Relaxed structures: Li5F3Cl2

Hydrostatic pressure was applied to Li5F3Cl2. The atoms and the lattice relaxed at each pressure.

Li5F3Cl2 (R-3m), unstable to distortion according to a learned potential, relaxed in r2SCAN (VASP):
{"group": "R-3m", "cell": {"a": 3.194, "c": 38.202}, "sites": [["Cl", "6c", 0, 0, 0.0973], ["F", "3b", 0, 0, 0.5], ["F", "6c", 0, 0, 0.3052], ["Li", "3a", 0, 0, 0], ["Li", "6c", 0, 0, 0.1956], ["Li", "6c", 0, 0, 0.3902]]}

Li5F3Cl2 (R-3m), unstable to distortion according to a learned potential, relaxed in PBEsol (VASP):
{"group": "R-3m", "cell": {"a": 3.19, "c": 38.375}, "sites": [["Cl", "6c", 0, 0, 0.0975], ["F", "3b", 0, 0, 0.5], ["F", "6c", 0, 0, 0.3049], ["Li", "3a", 0, 0, 0], ["Li", "6c", 0, 0, 0.1956], ["Li", "6c", 0, 0, 0.3905]]}

Li5F3Cl2 (R-3m), at 1.5 GPa, relaxed in r2SCAN (VASP):
{"group": "R-3m", "cell": {"a": 3.169, "c": 37.841}, "sites": [["Cl", "6c", 0, 0, 0.0974], ["F", "3b", 0, 0, 0.5], ["F", "6c", 0, 0, 0.3052], ["Li", "3a", 0, 0, 0], ["Li", "6c", 0, 0, 0.1954], ["Li", "6c", 0, 0, 0.3901]]}

Li5F3Cl2 (R-3m), at 1.5 GPa, relaxed in PBEsol (VASP):
{"group": "R-3m", "cell": {"a": 3.163, "c": 37.968}, "sites": [["Cl", "6c", 0, 0, 0.0975], ["F", "3b", 0, 0, 0.5], ["F", "6c", 0, 0, 0.305], ["Li", "3a", 0, 0, 0], ["Li", "6c", 0, 0, 0.1955], ["Li", "6c", 0, 0, 0.3903]]}

Li5F3Cl2 (R-3m), at 3 GPa, relaxed in r2SCAN (VASP):
{"group": "R-3m", "cell": {"a": 3.146, "c": 37.467}, "sites": [["Cl", "6c", 0, 0, 0.0973], ["F", "3b", 0, 0, 0.5], ["F", "6c", 0, 0, 0.3053], ["Li", "3a", 0, 0, 0], ["Li", "6c", 0, 0, 0.1953], ["Li", "6c", 0, 0, 0.3899]]}

Li5F3Cl2 (R-3m), at 3 GPa, relaxed in PBEsol (VASP):
{"group": "R-3m", "cell": {"a": 3.138, "c": 37.603}, "sites": [["Cl", "6c", 0, 0, 0.0974], ["F", "3b", 0, 0, 0.5], ["F", "6c", 0, 0, 0.3051], ["Li", "3a", 0, 0, 0], ["Li", "6c", 0, 0, 0.1954], ["Li", "6c", 0, 0, 0.3902]]}

Li5F3Cl2 (R-3m), at 6 GPa, relaxed in r2SCAN (VASP):
{"group": "R-3m", "cell": {"a": 3.105, "c": 36.924}, "sites": [["Cl", "6c", 0, 0, 0.0973], ["F", "3b", 0, 0, 0.5], ["F", "6c", 0, 0, 0.3054], ["Li", "3a", 0, 0, 0], ["Li", "6c", 0, 0, 0.1951], ["Li", "6c", 0, 0, 0.3897]]}

Li5F3Cl2 (R-3m), at 6 GPa, relaxed in PBEsol (VASP):
{"group": "R-3m", "cell": {"a": 3.097, "c": 36.98}, "sites": [["Cl", "6c", 0, 0, 0.0974], ["F", "3b", 0, 0, 0.5], ["F", "6c", 0, 0, 0.3052], ["Li", "3a", 0, 0, 0], ["Li", "6c", 0, 0, 0.1952], ["Li", "6c", 0, 0, 0.3899]]}
